Relaxed structures from a DFT study of Ni on In's site in In2O3 (Ia-3)

They can include metastable forms and reference structures, such as a clean host or a free molecule. Learned potentials proposed many of the starting structures, and made any amorphous part.

A periodic cell (In31NiO48, charge -1, atomic moments summing to 1.9 μB), relaxed in r2SCAN:
80
Lattice="0 0 -10.1568 0 10.1568 0 10.1568 0 0" pbc="T T T"
In 7.666 2.146 -10.137
O 3.667 1.345 -9.192
O 6.512 3.723 -9.194
O 1.431 6.425 -9.203
O 8.781 8.84 -9.246
O 9.242 1.375 -8.841
O 0.965 3.669 -8.814
O 6.053 6.505 -8.82
O 4.1 8.729 -8.825
O 1.316 9.243 -8.784
O 6.424 0.956 -8.727
O 3.733 4.105 -8.736
O 8.821 6.056 -8.732
In 5.085 2.533 -7.969
In 0.021 7.667 -8.012
In 8.009 10.135 -7.67
In 2.188 5.086 -7.626
In 7.28 5.077 -7.629
In 2.854 10.155 -7.645
In 10.154 2.514 -7.304
In 5.078 7.626 -7.284
O 1.344 0.967 -6.49
O 8.816 4.103 -6.508
O 3.737 6.048 -6.506
O 6.432 9.191 -6.517
O 4.104 1.422 -6.425
O 6.047 3.653 -6.421
O 0.964 6.514 -6.436
O 9.199 8.724 -6.428
O 8.728 1.334 -6.058
O 1.421 3.734 -6.053
O 6.502 6.418 -6.051
O 3.65 8.818 -6.056
In 5.077 0 -5.081
In 10.156 -0.001 -5.081
In 2.532 2.189 -5.072
In 7.625 2.875 -5.08
In 5.077 5.078 -5.081
In 10.155 5.078 -5.081
In 2.529 7.281 -5.082
In 7.622 7.967 -5.089
O 6.504 1.339 -4.105
O 3.652 3.738 -4.111
O 8.733 6.423 -4.109
O 1.426 8.822 -4.104
O 0.955 1.431 -3.734
O 9.19 3.642 -3.726
O 6.418 4.108 -3.656
O 1.338 6.054 -3.654
O 4.108 6.504 -3.741
O 6.05 8.734 -3.736
O 8.81 9.189 -3.671
O 3.722 0.965 -3.645
In 5.076 2.53 -2.878
In 0 7.642 -2.858
In 2.145 0.021 -2.492
In 7.301 0 -2.516
In 2.875 5.079 -2.533
In 7.966 5.07 -2.536
In 5.069 7.623 -2.192
In 10.134 2.489 -2.149
O 8.839 0.912 -1.377
O 1.333 4.101 -1.43
O 6.422 6.05 -1.425
O 3.73 9.2 -1.435
O 6.055 1.427 -1.337
O 4.101 3.651 -1.341
O 9.188 6.487 -1.348
O 0.912 8.781 -1.32
O 8.723 3.731 -0.959
O 3.642 6.433 -0.968
O 6.487 8.811 -0.969
O 1.374 1.317 -0.915
In 5.077 0 -0.003
Ni 10.155 0 -0.002
In 2.512 2.855 -0.003
In 5.077 5.079 -0.002
In 10.155 5.078 -0.003
In 7.642 7.301 -0.002
In 2.488 8.009 -0.024

A periodic cell (In31NiO48, charge +1), relaxed in r2SCAN:
80
Lattice="0 0 -10.1568 0 10.1568 0 10.1568 0 0" pbc="T T T"
Ni 0.005 0.005 -10.152
In 5.084 0.006 -10.151
In 0.006 5.085 -10.151
In 5.084 5.085 -10.151
In 7.666 2.159 -10.114
In 2.526 2.875 -10.116
O 8.907 8.917 -9.36
O 3.689 1.361 -9.2
O 6.536 3.738 -9.18
O 1.432 6.469 -9.192
O 9.373 1.26 -8.906
O 1.251 9.373 -8.896
O 0.956 3.69 -8.796
O 6.056 6.538 -8.826
O 4.042 8.752 -8.806
O 6.469 0.965 -8.724
O 3.737 4.12 -8.719
O 8.818 6.127 -8.74
In 5.104 2.558 -7.951
In 0.042 7.667 -7.999
In 8.011 10.128 -7.654
In 2.875 0.04 -7.631
In 2.206 5.104 -7.599
In 7.286 5.107 -7.616
In 0.04 2.526 -7.282
In 5.061 7.628 -7.274
O 1.361 0.957 -6.468
O 8.837 4.112 -6.526
O 3.74 6.063 -6.488
O 9.203 8.737 -6.458
O 6.432 9.192 -6.524
O 4.12 1.438 -6.419
O 6.062 3.669 -6.416
O 0.976 6.537 -6.42
O 8.752 1.351 -6.115
O 6.5 6.429 -6.051
O 1.437 3.738 -6.037
O 3.631 8.837 -6.045
In 0.006 0.006 -5.073
In 5.084 0.006 -5.072
In 2.558 2.206 -5.053
In 7.628 2.883 -5.096
In 0.006 5.084 -5.073
In 5.085 5.085 -5.072
In 7.611 7.963 -5.091
In 2.54 7.286 -5.05
O 6.538 1.332 -4.1
O 3.669 3.741 -4.094
O 8.731 6.431 -4.108
O 1.416 8.818 -4.03
O 0.965 1.432 -3.688
O 9.192 3.632 -3.724
O 6.428 4.106 -3.657
O 4.106 6.5 -3.729
O 6.049 8.732 -3.726
O 8.808 9.213 -3.678
O 3.737 0.977 -3.62
O 1.331 6.056 -3.62
In 5.107 2.541 -2.871
In 10.128 7.643 -2.864
In 2.158 0.042 -2.491
In 2.883 5.062 -2.529
In 7.962 5.066 -2.546
In 7.293 10.128 -2.514
In 5.066 7.612 -2.194
In 10.128 2.503 -2.146
O 1.351 4.042 -1.405
O 6.431 6.049 -1.425
O 3.699 9.204 -1.42
O 6.127 1.417 -1.339
O 4.111 3.631 -1.319
O 9.212 6.479 -1.349
O 8.917 0.796 -1.249
O 0.796 8.907 -1.241
O 8.736 3.699 -0.954
O 3.632 6.433 -0.965
O 6.479 8.808 -0.944
O 1.26 1.251 -0.784
In 7.642 7.294 -0.029
In 2.502 8.011 -0.029

A periodic cell (In31NiO48, atomic moments summing to 1 μB), relaxed in r2SCAN:
80
Lattice="0 0 -10.1568 0 10.1568 0 10.1568 0 0" pbc="T T T"
In 7.664 2.153 -10.108
In 2.503 2.852 -10.141
O 8.875 8.916 -9.343
O 3.67 1.35 -9.211
O 6.516 3.735 -9.189
O 1.431 6.451 -9.207
O 1.258 9.339 -8.898
O 9.253 1.382 -8.83
O 0.959 3.686 -8.812
O 6.057 6.529 -8.838
O 4.045 8.733 -8.831
O 6.419 0.953 -8.728
O 3.73 4.108 -8.739
O 8.816 6.107 -8.746
In 5.084 2.545 -7.965
In 0.035 7.673 -8.024
In 2.853 0.02 -7.657
In 8.009 0 -7.663
In 2.194 5.093 -7.624
In 7.277 5.097 -7.63
In 0.002 2.529 -7.291
In 5.066 7.628 -7.295
O 1.347 0.96 -6.491
O 8.816 4.116 -6.517
O 3.739 6.05 -6.513
O 9.193 8.732 -6.468
O 6.432 9.191 -6.533
O 4.104 1.425 -6.432
O 6.051 3.657 -6.424
O 0.966 6.524 -6.446
O 8.738 1.34 -6.054
O 1.425 3.731 -6.052
O 6.495 6.423 -6.061
O 3.639 8.825 -6.072
In 2.539 2.189 -5.069
In 7.619 2.877 -5.088
In 0 5.076 -5.088
In 5.077 5.076 -5.087
In 2.537 7.274 -5.086
In 7.615 7.962 -5.104
In 0 10.154 -5.086
In 5.078 10.154 -5.087
O 6.516 1.326 -4.101
O 3.661 3.729 -4.112
O 8.73 6.421 -4.122
O 1.418 8.811 -4.12
O 0.961 1.42 -3.704
O 9.189 3.628 -3.728
O 6.417 4.102 -3.662
O 1.339 6.036 -3.657
O 4.104 6.495 -3.749
O 6.051 8.727 -3.742
O 8.81 9.192 -3.682
O 3.723 0.96 -3.641
In 5.089 2.523 -2.879
In 10.155 7.623 -2.883
In 2.878 5.056 -2.543
In 7.961 5.06 -2.55
In 7.304 10.131 -2.516
In 2.145 10.15 -2.51
In 5.071 7.606 -2.208
In 10.12 2.479 -2.149
O 1.34 4.046 -1.428
O 6.426 6.044 -1.435
O 9.197 6.466 -1.361
O 3.737 9.199 -1.446
O 8.898 0.813 -1.273
O 6.11 1.419 -1.343
O 4.099 3.622 -1.336
O 0.905 8.769 -1.343
O 8.725 3.702 -0.967
O 3.64 6.416 -0.985
O 6.486 8.803 -0.963
O 1.281 1.236 -0.829
In 2.492 7.998 -0.066
Ni 0 -0.001 -0.006
In 0 5.077 -0.009
In 5.078 5.076 -0.009
In 7.652 7.301 -0.032
In 5.078 10.154 -0.008

A periodic cell (In31NiO48, atomic moments summing to 2.9 μB), relaxed in r2SCAN:
80
Lattice="0 0 -10.1568 0 10.1568 0 10.1568 0 0" pbc="T T T"
In 7.656 2.155 -10.133
In 2.517 2.864 -10.148
O 8.82 8.871 -9.29
O 3.671 1.348 -9.2
O 6.516 3.728 -9.191
O 1.427 6.442 -9.2
O 9.282 1.339 -8.868
O 0.959 3.674 -8.811
O 6.053 6.516 -8.825
O 4.077 8.736 -8.821
O 1.288 9.285 -8.824
O 6.439 0.959 -8.73
O 3.731 4.109 -8.734
O 8.817 6.079 -8.739
In 5.087 2.542 -7.965
In 0.024 7.657 -8.004
In 8 10.134 -7.66
In 2.863 0.01 -7.641
In 2.193 5.088 -7.617
In 7.278 5.086 -7.626
In 0.009 2.519 -7.295
In 5.07 7.623 -7.283
O 1.347 0.96 -6.486
O 8.821 4.104 -6.517
O 3.736 6.051 -6.502
O 6.428 9.189 -6.521
O 4.108 1.425 -6.426
O 6.05 3.657 -6.422
O 0.967 6.518 -6.432
O 9.196 8.728 -6.447
O 8.736 1.338 -6.079
O 6.499 6.42 -6.053
O 3.641 8.822 -6.056
O 1.424 3.732 -6.05
In 5.077 0 -5.081
In 10.156 -0.001 -5.081
In 2.54 2.194 -5.07
In 7.622 2.877 -5.088
In -0.001 5.079 -5.081
In 5.077 5.078 -5.081
In 2.532 7.279 -5.073
In 7.614 7.963 -5.091
O 6.514 1.334 -4.105
O 3.655 3.736 -4.108
O 8.731 6.424 -4.113
O 1.419 8.818 -4.083
O 0.958 1.427 -3.715
O 9.188 3.639 -3.73
O 6.419 4.106 -3.659
O 4.105 6.5 -3.739
O 6.046 8.731 -3.735
O 8.807 9.196 -3.677
O 3.726 0.967 -3.641
O 1.334 6.053 -3.644
In 5.085 2.533 -2.88
In 10.145 7.637 -2.867
In 2.154 0.022 -2.502
In 2.876 5.07 -2.536
In 7.962 5.069 -2.544
In 7.292 10.145 -2.521
In 10.13 2.499 -2.158
In 5.068 7.615 -2.196
O 1.337 4.077 -1.423
O 6.423 6.046 -1.428
O 9.196 6.482 -1.351
O 3.715 9.197 -1.432
O 8.865 0.871 -1.337
O 6.077 1.42 -1.341
O 4.102 3.641 -1.337
O 0.872 8.817 -1.294
O 8.727 3.714 -0.963
O 3.638 6.428 -0.971
O 6.484 8.808 -0.962
O 1.333 1.285 -0.871
In 5.077 0 -0.003
Ni 10.155 0 -0.002
In 5.077 5.078 -0.002
In 10.155 5.078 -0.003
In 7.637 7.293 -0.014
In 2.498 8.001 -0.029

A periodic cell (In31NiO48, charge -1, atomic moments summing to 2 μB), relaxed in r2SCAN:
80
Lattice="0 0 -10.1568 0 10.1568 0 10.1568 0 0" pbc="T T T"
In 2.541 2.875 -10.152
In 5.072 5.083 -10.154
In 10.155 5.084 -10.154
In 0.04 0.008 -10.124
In 5.048 0.019 -10.131
In 7.614 7.284 -10.149
In 2.557 8.003 -10.106
O 3.624 1.35 -9.192
O 6.494 3.739 -9.191
O 1.429 6.42 -9.19
O 8.738 8.825 -9.19
O 9.19 1.433 -8.819
O 0.961 3.657 -8.821
O 6.036 6.514 -8.813
O 4.108 8.788 -8.788
O 6.431 0.975 -8.737
O 3.733 4.124 -8.734
O 8.813 6.057 -8.73
O 1.38 9.209 -8.702
In 5.042 2.508 -7.965
In 0.037 7.648 -7.967
In 7.962 -0.001 -7.62
In 2.187 5.078 -7.619
In 7.266 5.078 -7.62
Ni 2.898 10.155 -7.619
In 0.037 2.507 -7.272
In 5.042 7.646 -7.276
O 1.379 0.947 -6.537
O 4.108 1.366 -6.453
O 8.813 4.097 -6.511
O 3.733 6.032 -6.505
O 6.431 9.18 -6.503
O 6.034 3.64 -6.427
O 0.962 6.498 -6.418
O 9.189 8.723 -6.422
O 8.737 1.331 -6.051
O 1.429 3.736 -6.049
O 6.495 6.416 -6.048
O 3.624 8.806 -6.049
In 2.556 2.151 -5.134
In 7.613 2.872 -5.091
In 5.073 5.072 -5.085
In 10.154 5.072 -5.086
In 2.541 7.282 -5.087
In 7.614 7.96 -5.081
In 0.039 10.148 -5.116
In 5.048 10.136 -5.109
O 6.496 1.334 -4.121
O 3.648 3.72 -4.129
O 8.729 6.416 -4.111
O 1.418 8.807 -4.094
O 0.972 1.422 -3.752
O 3.737 0.959 -3.656
O 9.182 3.651 -3.741
O 6.418 4.106 -3.658
O 1.336 6.044 -3.656
O 4.11 6.492 -3.73
O 6.04 8.728 -3.738
O 8.816 9.192 -3.664
In 5.069 2.531 -2.894
In 10.154 7.625 -2.876
In 2.191 -0.001 -2.541
In 7.271 -0.001 -2.541
In 2.881 5.078 -2.542
In 7.955 5.078 -2.542
In 10.154 2.53 -2.207
In 5.07 7.624 -2.189
O 8.817 0.964 -1.419
O 4.11 3.664 -1.354
O 1.337 4.111 -1.427
O 6.418 6.049 -1.425
O 3.737 9.197 -1.428
O 6.04 1.427 -1.346
O 9.184 6.505 -1.342
O 0.971 8.732 -1.33
O 1.419 1.348 -0.988
O 8.729 3.74 -0.973
O 3.648 6.435 -0.956
O 6.496 8.822 -0.962
In 7.614 2.195 -0.003

A periodic cell (In31NiO48, charge +1), relaxed in r2SCAN:
80
Lattice="0 0 -10.1568 0 10.1568 0 10.1568 0 0" pbc="T T T"
In 0.055 0.041 -10.13
In 5.066 0.051 -10.145
In 2.498 2.894 -10.148
In 7.625 7.298 -10.146
In 2.567 8.01 -10.111
O 6.484 3.744 -9.185
O 1.427 6.468 -9.177
O 8.819 8.831 -9.184
O 3.461 1.268 -9.062
O 9.195 1.429 -8.817
O 0.949 3.692 -8.822
O 5.998 6.551 -8.827
O 6.418 0.988 -8.739
O 3.727 4.081 -8.735
O 8.796 6.072 -8.723
O 4.072 8.959 -8.663
O 1.527 9.281 -8.604
In 5.054 2.519 -7.971
In 0.035 7.631 -7.943
Ni 2.945 -0.001 -7.619
In 7.971 -0.001 -7.62
In 2.187 5.078 -7.62
In 7.258 5.078 -7.62
In 0.034 2.525 -7.297
In 5.054 7.637 -7.27
O 1.526 0.874 -6.635
O 4.071 1.197 -6.577
O 8.796 4.084 -6.517
O 3.727 6.074 -6.504
O 6.417 9.168 -6.5
O 5.997 3.604 -6.412
O 0.949 6.462 -6.418
O 9.194 8.726 -6.423
O 3.46 8.888 -6.18
O 8.819 1.324 -6.056
O 1.427 3.687 -6.063
O 6.485 6.41 -6.055
In 2.566 2.145 -5.128
In 7.625 2.858 -5.094
In 10.142 5.049 -5.079
In 5.072 5.079 -5.074
In 2.497 7.263 -5.092
In 7.627 7.943 -5.075
In 0.055 10.114 -5.11
In 5.066 10.105 -5.094
O 6.494 1.32 -4.142
O 3.647 3.713 -4.139
O 8.731 6.409 -4.106
O 1.436 8.797 -4.076
O 0.987 1.408 -3.792
O 3.749 0.943 -3.699
O 9.175 3.637 -3.746
O 6.417 4.101 -3.664
O 1.325 6.033 -3.659
O 4.089 6.516 -3.742
O 6.034 8.715 -3.739
O 8.825 9.183 -3.661
In 5.076 2.538 -2.902
In 0 7.616 -2.859
In 2.205 -0.001 -2.541
In 7.283 -0.001 -2.541
In 2.868 5.078 -2.541
In 7.952 5.078 -2.541
In 0 2.539 -2.225
In 5.075 7.618 -2.181
O 8.824 0.972 -1.421
O 1.325 4.122 -1.425
O 6.417 6.055 -1.419
O 3.749 9.212 -1.386
O 6.034 1.438 -1.344
O 4.089 3.64 -1.342
O 9.175 6.518 -1.337
O 0.987 8.747 -1.291
O 1.437 1.358 -1.007
O 8.732 3.747 -0.977
O 3.648 6.443 -0.944
O 6.494 8.836 -0.94
In 7.628 2.213 -0.008
In 5.072 5.077 -0.01
In 10.142 5.106 -0.004

A periodic cell (In31NiO48, charge +1, atomic moments summing to 1.9 μB), relaxed in r2SCAN:
80
Lattice="0 0 -10.1568 0 10.1568 0 10.1568 0 0" pbc="T T T"
In 0.029 0.039 -10.154
In 5.067 0.031 -10.134
In 7.624 7.29 -10.148
In 2.568 8 -10.122
O 6.484 3.742 -9.183
O 1.417 6.478 -9.173
O 8.815 8.824 -9.186
O 3.56 1.298 -9.124
O 9.197 1.429 -8.824
O 0.959 3.686 -8.825
O 6.004 6.55 -8.825
O 6.429 0.979 -8.734
O 3.727 4.093 -8.734
O 8.796 6.06 -8.725
O 4.016 8.91 -8.689
O 1.48 9.303 -8.608
In 5.053 2.51 -7.965
In 0.011 7.615 -7.937
In 7.976 0 -7.62
In 2.191 5.078 -7.62
In 7.25 5.077 -7.62
Ni 2.834 10.153 -7.621
In 0.011 2.539 -7.304
In 5.052 7.647 -7.274
O 1.483 0.85 -6.632
O 4.021 1.249 -6.55
O 8.796 4.095 -6.514
O 3.728 6.063 -6.504
O 6.429 9.177 -6.506
O 6.005 3.606 -6.414
O 0.959 6.469 -6.415
O 9.196 8.726 -6.417
O 8.817 1.331 -6.054
O 1.419 3.676 -6.068
O 6.485 6.414 -6.056
O 3.56 8.858 -6.116
In 2.571 2.154 -5.12
In 7.625 2.864 -5.091
In 5.076 5.078 -5.077
In 10.147 5.054 -5.078
In 2.52 7.265 -5.084
In 7.617 7.945 -5.072
In 0.03 10.116 -5.087
In 5.069 10.126 -5.107
O 6.498 1.325 -4.144
O 3.65 3.72 -4.135
O 8.734 6.411 -4.108
O 1.438 8.8 -4.081
O 0.989 1.407 -3.792
O 3.752 0.954 -3.686
O 9.183 3.641 -3.746
O 6.421 4.103 -3.663
O 1.333 6.036 -3.659
O 4.099 6.509 -3.737
O 6.038 8.725 -3.738
O 8.822 9.178 -3.651
In 5.082 2.538 -2.898
In 0.003 7.612 -2.862
In 2.216 0 -2.542
In 7.273 -0.001 -2.541
In 2.876 5.078 -2.541
In 7.955 5.078 -2.541
In 0.003 2.542 -2.222
In 5.081 7.618 -2.184
O 8.822 0.977 -1.432
O 1.333 4.119 -1.424
O 6.421 6.053 -1.42
O 3.751 9.201 -1.397
O 6.038 1.43 -1.345
O 4.099 3.647 -1.346
O 9.183 6.515 -1.337
O 0.987 8.747 -1.293
O 1.438 1.355 -1.002
O 8.734 3.744 -0.976
O 3.649 6.435 -0.948
O 6.498 8.831 -0.938
In 7.618 2.211 -0.011
In 2.519 2.891 0.001
In 5.076 5.078 -0.006
In 10.146 5.099 -0.005

A periodic cell (In31NiO48, charge +3), relaxed in r2SCAN:
80
Lattice="0 0 -10.1568 0 10.1568 0 10.1568 0 0" pbc="T T T"
In 2.513 2.882 -10.147
In 7.627 7.293 -10.148
O 6.492 3.751 -9.181
O 8.879 8.82 -9.155
O 3.535 1.248 -9.063
O 1.422 6.625 -9.117
O 9.172 1.443 -8.864
O 0.953 3.763 -8.84
O 5.998 6.555 -8.833
O 6.413 0.982 -8.73
O 3.727 4.076 -8.739
O 8.779 6.037 -8.73
O 4.03 8.883 -8.725
O 1.375 9.64 -8.119
In 5.072 2.536 -7.971
In 10.064 7.517 -7.851
Ni 3.165 -0.001 -7.619
In 7.967 0 -7.619
In 2.22 5.078 -7.618
In 7.225 5.078 -7.618
In 10.063 2.64 -7.385
In 5.072 7.62 -7.266
O 1.383 0.515 -7.119
O 4.027 1.275 -6.514
O 8.777 4.118 -6.505
O 3.727 6.08 -6.497
O 6.412 9.175 -6.507
O 5.996 3.6 -6.403
O 0.954 6.393 -6.396
O 9.171 8.714 -6.373
O 3.535 8.908 -6.175
O 8.88 1.336 -6.082
O 1.421 3.531 -6.118
O 6.492 6.405 -6.054
In 7.626 2.862 -5.088
In 10.154 5.021 -5.05
In 5.091 5.096 -5.063
In 2.513 7.275 -5.089
In 5.095 10.122 -5.079
In 2.618 2.226 -5.019
In 7.604 7.914 -5.044
In 10.098 10.096 -5
O 6.52 1.323 -4.144
O 3.676 3.76 -4.106
O 8.74 6.393 -4.096
O 1.424 8.802 -4.067
O 1.014 1.395 -3.854
O 9.193 3.621 -3.756
O 4.099 6.537 -3.751
O 3.772 0.969 -3.68
O 6.432 4.105 -3.662
O 1.341 6.027 -3.657
O 6.042 8.725 -3.739
O 8.81 9.144 -3.596
In 5.118 2.561 -2.879
In 0.015 7.59 -2.849
In 2.234 -0.001 -2.54
In 7.266 -0.001 -2.539
In 2.888 5.079 -2.54
In 7.958 5.078 -2.54
In 0.015 2.565 -2.231
In 5.119 7.596 -2.201
O 8.811 1.012 -1.483
O 1.341 4.129 -1.423
O 6.434 6.051 -1.418
O 3.772 9.187 -1.402
O 6.042 1.43 -1.341
O 4.098 3.621 -1.329
O 9.195 6.536 -1.324
O 1.013 8.76 -1.225
O 1.426 1.354 -1.013
O 8.74 3.764 -0.985
O 3.676 6.396 -0.975
O 6.521 8.832 -0.934
In 10.099 0.06 -0.079
In 2.619 7.93 -0.06
In 5.096 0.034 -0.001
In 7.605 2.243 -0.036
In 5.091 5.06 -0.017
In 10.155 5.135 -0.03

A periodic cell (In31NiO48, charge +3, atomic moments summing to 1.8 μB), relaxed in r2SCAN:
80
Lattice="0 0 -10.1568 0 10.1568 0 10.1568 0 0" pbc="T T T"
In 0.048 0.035 -10.138
In 5.077 0.033 -10.143
In 2.494 2.89 -10.143
In 7.624 7.298 -10.147
In 2.569 8.004 -10.118
O 6.487 3.742 -9.185
O 1.424 6.474 -9.171
O 8.822 8.826 -9.179
O 3.44 1.238 -9.031
O 9.192 1.421 -8.823
O 0.95 3.701 -8.826
O 6.005 6.546 -8.831
O 6.41 0.987 -8.74
O 3.727 4.058 -8.735
O 8.799 6.072 -8.718
O 4.058 8.952 -8.664
O 1.526 9.284 -8.595
In 5.068 2.519 -7.957
In 0.028 7.628 -7.929
Ni 2.922 -0.001 -7.62
In 2.198 5.08 -7.62
In 7.253 5.079 -7.619
In 7.962 10.154 -7.622
In 0.027 2.527 -7.312
In 5.066 7.637 -7.282
O 1.524 0.871 -6.642
O 4.061 1.2 -6.579
O 8.799 4.083 -6.519
O 3.729 6.098 -6.505
O 6.409 9.167 -6.502
O 6.001 3.61 -6.408
O 0.954 6.459 -6.414
O 9.189 8.734 -6.416
O 3.437 8.918 -6.206
O 8.82 1.329 -6.063
O 1.423 3.68 -6.071
O 6.485 6.412 -6.054
In 2.568 2.152 -5.125
In 7.622 2.858 -5.093
In 10.141 5.05 -5.081
In 5.075 5.086 -5.072
In 2.496 7.263 -5.091
In 7.621 7.939 -5.072
In 0.047 10.12 -5.101
In 5.078 10.118 -5.095
O 6.499 1.322 -4.14
O 3.649 3.722 -4.139
O 8.741 6.413 -4.102
O 1.446 8.797 -4.083
O 0.993 1.405 -3.788
O 3.752 0.95 -3.705
O 9.174 3.641 -3.748
O 6.417 4.1 -3.662
O 1.326 6.033 -3.658
O 4.082 6.523 -3.746
O 6.034 8.722 -3.743
O 8.828 9.178 -3.657
In 5.08 2.537 -2.902
In 0.002 7.618 -2.851
In 2.22 -0.001 -2.54
In 7.285 0 -2.542
In 2.872 5.078 -2.545
In 7.949 5.081 -2.542
In 10.155 2.535 -2.23
In 5.079 7.618 -2.189
O 8.829 0.976 -1.424
O 1.327 4.119 -1.424
O 6.417 6.056 -1.421
O 3.755 9.207 -1.382
O 6.031 1.434 -1.34
O 4.08 3.63 -1.338
O 9.178 6.516 -1.334
O 0.992 8.752 -1.295
O 1.448 1.357 -0.998
O 8.74 3.747 -0.981
O 3.649 6.434 -0.949
O 6.5 8.832 -0.946
In 7.624 2.213 -0.009
In 5.076 5.072 -0.008
In 10.14 5.111 -0.002

A periodic cell (In31NiO48, charge -3), relaxed in r2SCAN:
80
Lattice="0 0 -10.1568 0 10.1568 0 10.1568 0 0" pbc="T T T"
In 7.61 2.21 -10.154
In 0.045 0.037 -10.116
In 5.067 0.022 -10.112
In 5.066 5.106 -10.132
In 10.143 5.096 -10.141
In 7.614 7.3 -10.122
In 2.566 8.027 -10.065
O 3.802 1.507 -9.409
O 6.49 3.762 -9.181
O 1.413 6.452 -9.164
O 8.775 8.829 -9.173
O 9.191 1.447 -8.818
O 0.957 3.67 -8.823
O 6 6.576 -8.798
O 6.459 0.977 -8.718
O 3.724 4.159 -8.723
O 8.795 6.06 -8.707
O 3.97 8.952 -8.645
O 1.37 9.258 -8.63
In 5.014 2.487 -7.971
In 0.027 7.638 -7.93
In 7.977 0 -7.606
In 2.184 5.078 -7.607
In 7.24 5.077 -7.608
Ni 2.687 10.144 -7.609
In 0.03 2.514 -7.281
In 5.011 7.673 -7.246
O 1.372 0.889 -6.583
O 3.986 1.221 -6.562
O 8.797 4.092 -6.51
O 3.723 6.005 -6.49
O 6.456 9.181 -6.494
O 6.001 3.585 -6.419
O 0.958 6.481 -6.391
O 9.188 8.707 -6.395
O 8.774 1.326 -6.039
O 1.415 3.703 -6.049
O 6.49 6.395 -6.038
O 3.778 8.67 -5.829
In 2.565 2.126 -5.152
In 7.614 2.856 -5.092
In 5.065 5.051 -5.084
In 10.145 5.058 -5.073
In 7.608 7.944 -5.063
In 0.044 10.123 -5.097
In 5.064 10.132 -5.104
In 2.544 7.24 -5.037
O 6.495 1.32 -4.137
O 3.636 3.697 -4.143
O 8.73 6.408 -4.091
O 1.424 8.797 -4.06
O 0.988 1.419 -3.774
O 3.75 0.96 -3.658
O 9.179 3.64 -3.738
O 6.421 4.096 -3.66
O 4.127 6.446 -3.686
O 6.075 8.72 -3.699
O 1.328 6.035 -3.632
O 8.833 9.188 -3.643
In 5.074 2.533 -2.887
In 0.001 7.627 -2.842
In 2.21 0 -2.529
In 7.285 0 -2.529
In 2.886 5.079 -2.531
In 7.944 5.079 -2.531
In 0.003 2.53 -2.214
In 5.074 7.623 -2.173
O 8.834 0.969 -1.415
O 6.078 1.433 -1.363
O 4.127 3.714 -1.376
O 1.328 4.126 -1.423
O 6.42 6.059 -1.403
O 3.75 9.194 -1.403
O 9.178 6.519 -1.318
O 0.987 8.738 -1.28
O 1.428 1.359 -0.996
O 8.729 3.748 -0.971
O 3.639 6.46 -0.916
O 6.496 8.836 -0.92
In 2.542 2.921 -0.022

A periodic cell (In31NiO48, charge -3, atomic moments summing to 2 μB), relaxed in r2SCAN:
80
Lattice="0 0 -10.1568 0 10.1568 0 10.1568 0 0" pbc="T T T"
In 5.07 5.085 -10.153
In 10.153 5.085 -10.155
In 0.05 0.014 -10.116
In 5.042 0.024 -10.127
In 2.539 2.87 -10.149
In 7.614 7.292 -10.147
In 2.563 8.007 -10.099
O 3.598 1.335 -9.172
O 6.489 3.738 -9.189
O 1.433 6.421 -9.19
O 8.748 8.829 -9.19
O 9.187 1.435 -8.817
O 0.961 3.658 -8.822
O 6.036 6.52 -8.815
O 4.1 8.809 -8.775
O 6.427 0.979 -8.733
O 3.735 4.119 -8.731
O 8.818 6.063 -8.725
O 1.395 9.22 -8.686
In 5.037 2.505 -7.96
In 0.042 7.652 -7.964
Ni 2.898 -0.001 -7.62
In 7.959 -0.001 -7.62
In 2.191 5.078 -7.62
In 7.269 5.077 -7.62
In 0.043 2.503 -7.276
In 5.037 7.651 -7.281
O 1.394 0.935 -6.555
O 4.101 1.35 -6.464
O 8.818 4.089 -6.518
O 3.735 6.038 -6.507
O 6.427 9.179 -6.504
O 6.036 3.636 -6.425
O 0.961 6.495 -6.418
O 9.186 8.719 -6.423
O 6.49 6.418 -6.053
O 3.599 8.82 -6.068
O 8.749 1.325 -6.049
O 1.434 3.734 -6.048
In 2.563 2.148 -5.141
In 7.615 2.864 -5.092
In 5.07 5.07 -5.086
In 10.154 5.069 -5.085
In 2.539 7.285 -5.091
In 7.615 7.959 -5.082
In 0.051 10.141 -5.124
In 5.043 10.132 -5.112
O 6.494 1.326 -4.124
O 3.643 3.72 -4.126
O 8.727 6.415 -4.111
O 1.422 8.807 -4.091
O 0.977 1.426 -3.762
O 3.74 0.956 -3.657
O 9.18 3.649 -3.745
O 6.415 4.101 -3.659
O 1.334 6.047 -3.656
O 4.107 6.495 -3.734
O 6.041 8.725 -3.741
O 8.823 9.196 -3.667
In 5.069 2.529 -2.893
In 10.155 7.625 -2.872
In 7.275 -0.001 -2.541
In 2.876 5.078 -2.541
In 7.951 5.078 -2.542
In 2.194 10.155 -2.542
In 10.155 2.531 -2.211
In 5.069 7.626 -2.19
O 8.823 0.961 -1.415
O 1.334 4.11 -1.425
O 6.414 6.052 -1.426
O 3.739 9.197 -1.428
O 6.04 1.427 -1.342
O 4.107 3.659 -1.349
O 9.179 6.509 -1.339
O 0.977 8.731 -1.321
O 1.424 1.348 -0.995
O 8.726 3.741 -0.975
O 3.644 6.435 -0.955
O 6.494 8.829 -0.957
In 7.615 2.197 -0.001
